Computed properties of LaCo2Sn2 (I4/mmm)

This crystal was built from BaIr2Sn2 (I4/mmm) by replacing Ir by Co, then replacing Ba by La.

Method
r2SCAN: meta-GGA DFT (our DFT code), gave the structure
HSE06: hybrid DFT (our DFT code), relaxed for itself
PBEsol: plane-wave DFT (our DFT code), relaxed for itself

Computing times, on virtual CPUs of a shared AMD EPYC server
Method | k-points | One run
r2SCAN (our DFT code) | 9×9×9 | 1.7 min on 1 CPU
PBEsol (our DFT code) | 9×9×9 | 58 s on 1 CPU
MS-PBEl (VASP) | 9×9×9 | not given
r2SCAN+rVV10 (our DFT code) | 9×9×9 | 1.9 min on 2 CPUs
HISS (our DFT code) | 7×7×7 | 98 s on 8 CPUs
HSE06 (our DFT code) | 7×7×7 | 72 s on 8 CPUs
PBEsol+DMFT (w2dynamics) | 10×10×10 | not given
One run is the wall time to compute the 5-atom cell from scratch, at fixed geometry with those k-points, plus any analysis of its bands, orbitals and charges, which differs between methods. DMFT's k-points and times are for primitive cells, which can have fewer atoms, and one run covers its bands and all the iterations of its loop.

r2SCAN tends to overstate a metal's moments. HSE06 tends to make a metal's bands too wide and its moments too large, so a GGA is often nearer to measurement. The density of states is a broadened average over interpolated bands, and can be 20% or more from the value at the Fermi level itself. Bulk LaCo2Sn2 was computed with parallel spins. At its relaxed geometry under PBEsol, one antiparallel start ends within 15 meV per magnetic atom, so the true order is left open. That test may not hold for r2SCAN, which finds much larger moments.

Properties
Formation energy (eV/atom): r2SCAN gives −0.302, PBEsol gives −0.346
Spin moment per atom (μB): r2SCAN gives 0.55, HSE06 gives 0.75, PBEsol gives 0.25
Volume per atom (Å³): r2SCAN gives 21.38, PBEsol gives 20.08
Bulk modulus (GPa): PBEsol gives 101
Density of states at E_F (states/eV per atom): r2SCAN gives 0.61, HSE06 gives 0.30, PBEsol gives 0.83
Highest phonon at Γ (cm⁻¹): r2SCAN gives 240, PBEsol gives 251

It has no band gap in r2SCAN. It has none in HISS or HSE06 either. Dynamical mean-field theory (PBEsol+DMFT in w2dynamics; U = 7.3 eV and J = 0.88 eV on Co d; no 4f states) describes the paramagnet at 600 K. Such results depend on U and J. The paramagnet is a Fermi liquid. It has a mass enhancement of 2.2 and no large unscreened d moment.

Stability
At 0 K, r2SCAN finds it unstable, with imaginary vibration at the zone centre (down to 91i cm⁻¹), though PBEsol finds no imaginary vibration at the zone centre.

Structure
The crystal is tetragonal (I4/mmm). Its primitive cell in POSCAR format:
LaCo2Sn2
1.0
0 -4.5108 0
-4.5108 0 0
2.2554 -2.2554 -5.2535
Sn La Co
2 1 2
Direct
0.3612 0.6388 0.2776
0.6388 0.3612 0.7224
0 0 0
0.75 0.75 0.5
0.25 0.25 0.5